Cubic NbRhAg4 from first principles

This crystal was derived from NbRhCu4 (F-43m) by replacing Cu by Ag.

Method
The geometry is from r2SCAN (our DFT code, 500 eV cutoff) under symmetry constraints. Single-point runs followed with PBEsol+SOC (VASP). Values from the hybrid HSE06 (our DFT code) and PBEsol (our DFT code) follow a separate relaxation.

Computing times, on virtual CPUs of a shared AMD EPYC server
Method | k-points | One run
r2SCAN (our DFT code) | 9×9×9 | 47 s on 1 CPU
PBEsol (our DFT code) | 9×9×9 | 38 s on 1 CPU
PBEsol+SOC (VASP) | 9×9×9 | not given
TM (VASP) | 9×9×9 | not given
r2SCAN+rVV10 (our DFT code) | 9×9×9 | 31 s on 1 CPU
HSE06 (our DFT code) | 7×7×7 | 55 s on 6 CPUs
One run is the wall time to compute the 6-atom cell from scratch, at fixed geometry with those k-points, plus any analysis of its bands, orbitals and charges, which differs between methods.

A machine-learned potential finds that this structure, once disturbed, distorts and gains at least 248 meV per atom. HSE06 tends to make a metal's bands too wide and its moments too large, so a GGA is often nearer to measurement. The density of states is a broadened average over interpolated bands, and can be 20% or more from the value at the Fermi level itself.

Structure
The crystal is cubic (F-43m). Its primitive cell in fractional coordinates:
a, b, c = 5.243, 5.243, 5.243 Å; α, β, γ = 60°, 60°, 60°
Ag 0.3752 0.8743 0.3752
Ag 0.3752 0.3752 0.8743
Ag 0.3752 0.3752 0.3752
Ag 0.8743 0.3752 0.3752
Nb 0 0 0
Rh 0.75 0.75 0.75

Properties
Property | Method and value
Formation energy (eV/atom) | r2SCAN gives 0.413, HSE06 gives 0.453, PBEsol gives 0.389
Volume per atom (Å³) | r2SCAN gives 16.99, HSE06 gives 17.01, PBEsol gives 16.58
Density of states at E_F (states/eV per atom) | r2SCAN gives 0.38, HSE06 gives 0.28, PBEsol gives 0.44, PBEsol+SOC gives 0.45
Highest phonon at Γ (cm⁻¹) | r2SCAN gives 333, HSE06 gives 332, PBEsol gives 346

It has no band gap in r2SCAN. It has none in HSE06 either.

Stability
At 0 K, r2SCAN finds it unstable, with imaginary vibration at the zone centre (down to 51i cm⁻¹). In r2SCAN it is unstable against its elements.